Monoclinic Rh10TiGe5 from first principles

Rh10TiGe5 was derived from Rh5Si3 (Pbam) by replacing 83.3% of the Si by Ge in an ordered pattern, then replacing Si by Ti.

How was it computed?
The DFT code relaxed the cell in r2SCAN, with the DFT code's soft PAW datasets, plane waves to 500 eV, Gaussian smearing of 0.1 eV. A copy was also relaxed with the hybrid HSE06 and the machine-learned potential PET-OMAD-S.

Computing times, on virtual CPUs of a shared AMD EPYC server
Method | k-points | One run
r2SCAN | 6×3×8 | 2.3 min on 2 CPUs
HSE06 | 6×3×8 | 3 min on 8 CPUs
PET-OMAD-S | n/a | under 1 s on 1 CPU
One run is the wall time to compute the 16-atom cell from scratch, at fixed geometry with those k-points, plus any analysis of its bands, orbitals and charges, which differs between methods.

HSE06 tends to make a metal's bands too wide and its moments too large, so a GGA is often nearer to measurement. The density of states is a broadened average over interpolated bands, and can be 20% or more from the value at the Fermi level itself.

Where are the atoms?
The crystal is monoclinic (Pm). Its primitive cell in POSCAR format:
Rh10TiGe5
1.0
5.4294 -0.1385 0
-0.2648 10.3732 0
0 0 3.9947
Ge Ti Rh
5 1 10
Direct
0.0065 0.501 0
0.545 0.0059 0
0.1272 0.8551 0.5
0.6074 0.6474 0.5
0.3815 0.3372 0.5
0.8609 0.1422 0.5
0.0192 0.9975 0
0.4842 0.5004 0
0.1209 0.2754 0
0.8509 0.7169 0
0.6216 0.2361 0
0.3642 0.7853 0
0.1658 0.6157 0.5
0.8232 0.3939 0.5
0.6887 0.8912 0.5
0.3328 0.0987 0.5

What does the calculation predict?
Property | r2SCAN | HSE06 | PET-OMAD-S
Formation energy (eV/atom) | −0.571 | −0.769 | −0.603
Volume per atom (Å³) | 14.05 | 13.86 | 13.75
Bulk modulus (GPa) | n/a | n/a | 197
Density of states within 0.4 eV of E_F (states/eV per atom) | 0.48 | 0.34 | n/a

It has no band gap in r2SCAN, and the states at the Fermi level are mainly Rh d. It has none in HSE06 either.

What is known of its stability?
At 0 K, PET-OMAD-S finds no imaginary vibration in a supercell of 64 atoms.